Relaxed structures: CaAlAsO

In CaAlAsO, every As atom was replaced by P, Sb or Bi. Each began in the structure of CaAlAsO, and the atoms and the lattice relaxed within its symmetry.

CaAlAsO (P63mc), relaxed in SOGGA11 (VASP):
{"group": "P6_3mc", "cell": {"a": 3.945, "c": 11.489}, "sites": [["Al", "2a", 0, 0, 0.2181], ["As", "2b", "1/3", "2/3", 0.3008], ["Ca", "2b", "1/3", "2/3", 0.9991], ["O", "2a", 0, 0, 0.0662]]}

CaAlPO (P63mc), relaxed in PBEsol (VASP):
{"group": "P6_3mc", "cell": {"a": 3.791, "c": 11.111}, "sites": [["Al", "2a", 0, 0, 0.2226], ["Ca", "2b", "1/3", "2/3", 0.9955], ["O", "2a", 0, 0, 0.0638], ["P", "2b", "1/3", "2/3", 0.3023]]}

CaAlPO (P63mc), relaxed in SOGGA11 (VASP):
{"group": "P6_3mc", "cell": {"a": 3.846, "c": 11.365}, "sites": [["Al", "2a", 0, 0, 0.2215], ["Ca", "2b", "1/3", "2/3", 0.9954], ["O", "2a", 0, 0, 0.0677], ["P", "2b", "1/3", "2/3", 0.2995]]}

CaAlSbO (P63mc), relaxed in PBEsol (VASP):
{"group": "P6_3mc", "cell": {"a": 4.098, "c": 11.691}, "sites": [["Al", "2a", 0, 0, 0.2097], ["Ca", "2b", "1/3", "2/3", 0.0099], ["O", "2a", 0, 0, 0.0589], ["Sb", "2b", "1/3", "2/3", 0.3058]]}

CaAlSbO (P63mc), relaxed in SOGGA11 (VASP):
{"group": "P6_3mc", "cell": {"a": 4.178, "c": 12.035}, "sites": [["Al", "2a", 0, 0, 0.2091], ["Ca", "2b", "1/3", "2/3", 0.0089], ["O", "2a", 0, 0, 0.0641], ["Sb", "2b", "1/3", "2/3", 0.3021]]}

CaAlBiO (P63mc), relaxed in PBEsol (VASP):
{"group": "P6_3mc", "cell": {"a": 4.162, "c": 11.82}, "sites": [["Al", "2a", 0, 0, 0.2065], ["Bi", "2b", "1/3", "2/3", 0.3075], ["Ca", "2b", "1/3", "2/3", 0.0128], ["O", "2a", 0, 0, 0.0573]]}

CaAlBiO (P63mc), relaxed in SOGGA11 (VASP):
{"group": "P6_3mc", "cell": {"a": 4.237, "c": 12.173}, "sites": [["Al", "2a", 0, 0, 0.2062], ["Bi", "2b", "1/3", "2/3", 0.3032], ["Ca", "2b", "1/3", "2/3", 0.012], ["O", "2a", 0, 0, 0.0628]]}

CaAlPO (P63mc), held on the lattice of CaAlAsO, relaxed in r2SCAN (VASP):
{"group": "P6_3mc", "cell": {"a": 3.9, "c": 11.303}, "sites": [["Al", "2a", 0, 0, 0.2222], ["Ca", "2b", "1/3", "2/3", 0.9984], ["O", "2a", 0, 0, 0.0662], ["P", "2b", "1/3", "2/3", 0.2974]]}

CaAlPO (P63mc), held on the lattice of CaAlAsO, relaxed in PBEsol (VASP):
{"group": "P6_3mc", "cell": {"a": 3.885, "c": 11.239}, "sites": [["Al", "2a", 0, 0, 0.2222], ["Ca", "2b", "1/3", "2/3", 0.9988], ["O", "2a", 0, 0, 0.0643], ["P", "2b", "1/3", "2/3", 0.2989]]}

CaAlPO (P63mc), held on the lattice of CaAlAsO, relaxed in SOGGA11 (VASP):
{"group": "P6_3mc", "cell": {"a": 3.945, "c": 11.489}, "sites": [["Al", "2a", 0, 0, 0.221], ["Ca", "2b", "1/3", "2/3", 0.9986], ["O", "2a", 0, 0, 0.0683], ["P", "2b", "1/3", "2/3", 0.2963]]}
